Co2TaNb5S12 (P321)

This crystal was built from CoTa3S6 (P6322) by replacing 83.3% of the Ta by Nb in an ordered pattern.

How was it computed?
VASP relaxed the cell in PBEsol, with PBE PAW potentials (S, Co, Nb_sv, Ta_pv), a 450 eV cutoff, Gaussian smearing of 0.1 eV. A copy was also relaxed with the machine-learned potential PET-OMat-S.

Computing times, on virtual CPUs of a shared server
Method | k-points | One run
PBEsol (VASP) | 7×7×3 | 2.3 min on 8 CPUs
LAK (VASP) | 7×7×3 | 5.8 min on 12 CPUs
PET-OMat-S | n/a | under 1 s on 1 CPU
One run is the wall time to compute the 20-atom cell from scratch, at fixed geometry with those k-points, plus any analysis of its bands, orbitals and charges, which differs between methods.

The density of states is a broadened average over interpolated bands, and can be 20% or more from the value at the Fermi level itself. The properties listed below are for a state with no moment on Co. The formation energy's elemental references include the S8 molecule. The k-mesh alone can make changes of about 3% in the density of states, so its trend here is hardly resolved.

Where are the atoms?
The crystal is trigonal (P321). Its primitive cell in POSCAR format:
Co2TaNb5S12
1.0
5.68 0 0
-2.84 4.919 0
0 0 11.4277
S Co Nb Ta
12 2 5 1
Direct
0.997 0.6653 0.6374
0.3347 0.3317 0.6374
0.0021 0.3333 0.1375
0.3317 0.3347 0.3626
0.6683 0.003 0.6374
0.6667 0.6688 0.1375
0.003 0.6683 0.3626
0.6688 0.6667 0.8625
0.3312 0.9979 0.1375
0.9979 0.3312 0.8625
0.6653 0.997 0.3626
0.3333 0.0021 0.8625
0.6667 0.3333 0.75
0.3333 0.6667 0.25
0 0 0.5
0.6667 0.3333 0.0039
0.3333 0.6667 0.5039
0.3333 0.6667 0.9961
0.6667 0.3333 0.4961
0 0 0

What does the calculation predict?
Formation energy (eV/atom): PBEsol gives −1.139, PET-OMat-S gives −1.008
Volume per atom (Å³): PBEsol gives 15.96, PET-OMat-S gives 17.06
Bulk modulus (GPa): PET-OMat-S gives 80
Density of states within 0.4 eV of E_F (states/eV per atom): PBEsol gives 0.50

It has no band gap in PBEsol, and the states at the Fermi level are mainly Co d and Nb d. LAK in the program VASP disagrees on the density of states within 0.4 eV of E_F, giving 0.31 states/eV per atom.

What is known of its stability?
At 0 K, PET-OMat-S finds no imaginary vibration in a supercell of 80 atoms.